Relaxed structures: BaMgIn3

Films of BaMgIn3 with (100) faces were cut to different thicknesses. Each has the bulk's composition, and bare surfaces. The in-plane lattice was held at the bulk's, and all atoms relaxed.

The (100) surface of BaMgIn3 (I-4m2), 4.8 Å film, relaxed in r2SCAN (VASP):
10
Lattice="4.8341 0 0 0 12.6052 0 0 0 15.3856" pbc="T T F"
In 2.417 1.239 6.066
Mg 0 3.002 6.152
Ba 2.417 6.694 6.661
In 2.417 11.076 6.909
In 0 9.503 7.092
In 2.417 3.2 8.294
In 0 4.773 8.476
Ba 0 0.391 8.725
Mg 2.417 9.304 9.234
In 0 7.542 9.32

The (100) surface of BaMgIn3 (I-4m2), 4.8 Å film, relaxed in PBEsol (GPAW):
10
Lattice="4.7713 0 0 0 12.4428 0 0 0 15.3856" pbc="T T F"
In 2.386 1.223 6.051
Mg 0 2.995 6.14
Ba 2.386 6.602 6.706
In 2.386 10.923 6.878
In 0 9.364 7.097
In 2.386 3.142 8.289
In 0 4.702 8.507
Ba 0 0.381 8.68
Mg 2.386 9.216 9.246
In 0 7.444 9.335

The (100) surface of BaMgIn3 (I-4m2), 7.2 Å film, relaxed in r2SCAN (VASP):
15
Lattice="4.8341 0 0 0 12.6052 0 0 0 17.7713" pbc="T T F"
In 2.417 1.375 6.326
In 0 9.416 6.295
In 2.417 11.054 6.425
Ba 2.417 6.587 6.46
Mg 0 3.046 6.632
In 2.417 3.083 8.886
In 0 4.947 8.886
In 0 7.865 8.886
Mg 2.417 9.502 8.886
Ba 0 12.487 8.886
Mg 0 3.046 11.139
Ba 2.417 6.587 11.311
In 2.417 11.054 11.346
In 2.417 1.375 11.445
In 0 9.416 11.477

The (100) surface of BaMgIn3 (I-4m2), 7.2 Å film, relaxed in PBEsol (GPAW):
15
Lattice="4.7713 0 0 0 12.4428 0 0 0 17.7713" pbc="T T F"
In 2.386 1.356 6.311
In 0 9.29 6.339
In 2.386 10.92 6.423
Ba 2.386 6.479 6.496
Mg 0 3.031 6.606
In 2.386 3.018 8.886
In 0 4.867 8.886
In 0 7.745 8.886
Mg 2.386 9.399 8.886
Ba 0 12.359 8.886
Mg 0 3.031 11.165
Ba 2.386 6.479 11.275
In 2.386 10.92 11.348
In 0 9.29 11.432
In 2.386 1.356 11.46

The (100) surface of BaMgIn3 (I-4m2), 9.5 Å film, relaxed in r2SCAN (VASP):
20
Lattice="4.8341 0 0 0 12.6052 0 0 0 20.1569" pbc="T T F"
In 2.417 1.329 6.142
Mg 0 2.953 6.419
Ba 2.417 6.674 6.451
In 0 9.482 6.461
In 2.417 11.054 6.518
In 0 4.889 8.619
In 2.417 3.059 8.657
In 0 7.801 8.877
Ba 0 12.588 8.899
Mg 2.417 9.5 9.064
Mg 0 3.198 11.093
In 2.417 1.498 11.279
Ba 2.417 6.285 11.258
In 0 9.362 11.5
In 2.417 11.191 11.538
In 0 4.751 13.639
Ba 0 0.371 13.706
In 2.417 3.179 13.696
Mg 2.417 9.256 13.738
In 0 7.632 14.015

The (100) surface of BaMgIn3 (I-4m2), 9.5 Å film, relaxed in PBEsol (GPAW):
20
Lattice="4.7713 0 0 0 12.4428 0 0 0 20.1569" pbc="T T F"
In 2.386 1.301 6.17
Mg 0 2.931 6.421
Ba 2.386 6.589 6.5
In 0 9.347 6.509
In 2.386 10.904 6.539
In 0 4.831 8.631
In 2.386 3.018 8.668
In 0 7.691 8.91
Ba 0 12.434 8.903
Mg 2.386 9.389 9.076
Mg 0 3.168 11.081
In 2.386 1.47 11.247
Ba 2.386 6.213 11.254
In 0 9.24 11.489
In 2.386 11.053 11.526
In 2.386 3.125 13.648
In 0 4.682 13.618
Ba 0 0.368 13.657
Mg 2.386 9.152 13.736
In 0 7.522 13.987
